Relaxed structures: LaCuS2

In LaCuS2, every S atom was replaced by O, Se or Te. Each began in the structure of LaCuS2, and the atoms and the lattice relaxed within its symmetry.

LaCuS2 (Pmma), relaxed in MS0 (VASP):
{"group": "Pmma", "cell": {"a": 5.832, "b": 5.815, "c": 5.855}, "sites": [["Cu", "2b", 0, 0.5, 0], ["La", "2e", 0.25, 0, 0.7495], ["S", "2e", 0.25, 0, 0.2474], ["S", "2f", 0.25, 0.5, 0.7283]]}

LaCuS2 (Pmma), relaxed in PBEsol0 (our DFT code):
{"group": "Pmma", "cell": {"a": 5.796, "b": 5.73, "c": 5.794}, "sites": [["Cu", "2b", 0, 0.5, 0], ["La", "2e", 0.25, 0, 0.7475], ["S", "2e", 0.25, 0, 0.2437], ["S", "2f", 0.25, 0.5, 0.7256]]}

LaCuS2 (Pmma), relaxed in vdW-DF2 (SIESTA):
{"group": "Pmma", "cell": {"a": 6.011, "b": 5.954, "c": 5.98}, "sites": [["Cu", "2b", 0, 0.5, 0], ["La", "2e", 0.25, 0, 0.746], ["S", "2e", 0.25, 0, 0.2473], ["S", "2f", 0.25, 0.5, 0.722]]}

LaCuO2 (Pmma), unstable to distortion according to a learned potential, relaxed in PBEsol (our DFT code):
{"group": "Pmma", "cell": {"a": 5.101, "b": 4.988, "c": 4.941}, "sites": [["Cu", "2b", 0, 0.5, 0], ["La", "2e", 0.25, 0, 0.7367], ["O", "2e", 0.25, 0, 0.2384], ["O", "2f", 0.25, 0.5, 0.7384]]}

LaCuO2 (Pmma), unstable to distortion according to a learned potential, relaxed in LDA (GPAW):
{"group": "Pmma", "cell": {"a": 5.029, "b": 4.929, "c": 4.915}, "sites": [["Cu", "2b", 0, 0.5, 0], ["La", "2e", 0.25, 0, 0.7345], ["O", "2e", 0.25, 0, 0.2302], ["O", "2f", 0.25, 0.5, 0.7341]]}

LaCuO2 (Pmma), unstable to distortion according to a learned potential, relaxed in PBEsol0 (our DFT code):
{"group": "Pmma", "cell": {"a": 5.131, "b": 4.959, "c": 4.928}, "sites": [["Cu", "2b", 0, 0.5, 0], ["La", "2e", 0.25, 0, 0.7342], ["O", "2e", 0.25, 0, 0.2452], ["O", "2f", 0.25, 0.5, 0.7421]]}

LaCuO2 (Pmma), unstable to distortion according to a learned potential, relaxed in HSE06 (VASP):
{"group": "Pmma", "cell": {"a": 5.2, "b": 5.001, "c": 4.974}, "sites": [["Cu", "2b", 0, 0.5, 0], ["La", "2e", 0.25, 0, 0.7322], ["O", "2e", 0.25, 0, 0.2548], ["O", "2f", 0.25, 0.5, 0.7427]]}

LaCuO2 (Pmma), unstable to distortion according to a learned potential, relaxed in vdW-DF2 (SIESTA):
{"group": "Pmma", "cell": {"a": 5.355, "b": 5.138, "c": 5.054}, "sites": [["Cu", "2b", 0, 0.5, 0], ["La", "2e", 0.25, 0, 0.733], ["O", "2e", 0.25, 0, 0.2491], ["O", "2f", 0.25, 0.5, 0.7363]]}

LaCuSe2 (Pmma), relaxed in r2SCAN (our DFT code):
{"group": "Pmma", "cell": {"a": 6.047, "b": 6.011, "c": 6.072}, "sites": [["Cu", "2b", 0, 0.5, 0], ["La", "2e", 0.25, 0, 0.7517], ["Se", "2e", 0.25, 0, 0.2474], ["Se", "2f", 0.25, 0.5, 0.7184]]}

LaCuSe2 (Pmma), relaxed in PBEsol (our DFT code):
{"group": "Pmma", "cell": {"a": 5.956, "b": 5.914, "c": 5.984}, "sites": [["Cu", "2b", 0, 0.5, 0], ["La", "2e", 0.25, 0, 0.7539], ["Se", "2e", 0.25, 0, 0.248], ["Se", "2f", 0.25, 0.5, 0.7114]]}

LaCuSe2 (Pmma), relaxed in MS0 (VASP):
{"group": "Pmma", "cell": {"a": 6.031, "b": 6.014, "c": 6.076}, "sites": [["Cu", "2b", 0, 0.5, 0], ["La", "2e", 0.25, 0, 0.7532], ["Se", "2e", 0.25, 0, 0.2484], ["Se", "2f", 0.25, 0.5, 0.7189]]}

LaCuSe2 (Pmma), relaxed in HSE06 (VASP):
{"group": "Pmma", "cell": {"a": 6.06, "b": 5.986, "c": 6.063}, "sites": [["Cu", "2b", 0, 0.5, 0], ["La", "2e", 0.25, 0, 0.7506], ["Se", "2e", 0.25, 0, 0.2449], ["Se", "2f", 0.25, 0.5, 0.7152]]}

LaCuTe2 (Pmma), unstable to distortion according to a learned potential, relaxed in r2SCAN (our DFT code):
{"group": "Pmma", "cell": {"a": 6.442, "b": 6.399, "c": 6.472}, "sites": [["Cu", "2b", 0, 0.5, 0], ["La", "2e", 0.25, 0, 0.7566], ["Te", "2e", 0.25, 0, 0.25], ["Te", "2f", 0.25, 0.5, 0.7113]]}

LaCuTe2 (Pmma), unstable to distortion according to a learned potential, relaxed in PBEsol (our DFT code):
{"group": "Pmma", "cell": {"a": 6.318, "b": 6.254, "c": 6.344}, "sites": [["Cu", "2b", 0, 0.5, 0], ["La", "2e", 0.25, 0, 0.7603], ["Te", "2e", 0.25, 0, 0.2526], ["Te", "2f", 0.25, 0.5, 0.7009]]}

LaCuTe2 (Pmma), unstable to distortion according to a learned potential, relaxed in MS0 (VASP):
{"group": "Pmma", "cell": {"a": 6.419, "b": 6.392, "c": 6.453}, "sites": [["Cu", "2b", 0, 0.5, 0], ["La", "2e", 0.25, 0, 0.7583], ["Te", "2e", 0.25, 0, 0.2508], ["Te", "2f", 0.25, 0.5, 0.7129]]}

LaCuTe2 (Pmma), unstable to distortion according to a learned potential, relaxed in HSE06 (VASP):
{"group": "Pmma", "cell": {"a": 6.441, "b": 6.362, "c": 6.453}, "sites": [["Cu", "2b", 0, 0.5, 0], ["La", "2e", 0.25, 0, 0.7556], ["Te", "2e", 0.25, 0, 0.2478], ["Te", "2f", 0.25, 0.5, 0.707]]}

LaCuSe2 (Pmma), held on the lattice of LaCuS2, relaxed in r2SCAN (our DFT code):
{"group": "Pmma", "cell": {"a": 5.844, "b": 5.807, "c": 5.858}, "sites": [["Cu", "2b", 0, 0.5, 0], ["La", "2e", 0.25, 0, 0.7503], ["Se", "2e", 0.25, 0, 0.2449], ["Se", "2f", 0.25, 0.5, 0.6996]]}

LaCuSe2 (Pmma), held on the lattice of LaCuS2, relaxed in PBEsol (our DFT code):
{"group": "Pmma", "cell": {"a": 5.761, "b": 5.723, "c": 5.781}, "sites": [["Cu", "2b", 0, 0.5, 0], ["La", "2e", 0.25, 0, 0.753], ["Se", "2e", 0.25, 0, 0.2468], ["Se", "2f", 0.25, 0.5, 0.692]]}

LaCuSe2 (Pmma), held on the lattice of LaCuS2, relaxed in MS0 (VASP):
{"group": "Pmma", "cell": {"a": 5.832, "b": 5.816, "c": 5.855}, "sites": [["Cu", "2b", 0, 0.5, 0], ["La", "2e", 0.25, 0, 0.7521], ["Se", "2e", 0.25, 0, 0.2463], ["Se", "2f", 0.25, 0.5, 0.7]]}

LaCuSe2 (Pmma), held on the lattice of LaCuS2, relaxed in HSE06 (VASP):
{"group": "Pmma", "cell": {"a": 5.855, "b": 5.782, "c": 5.845}, "sites": [["Cu", "2b", 0, 0.5, 0], ["La", "2e", 0.25, 0, 0.749], ["Se", "2e", 0.25, 0, 0.2425], ["Se", "2f", 0.25, 0.5, 0.6959]]}
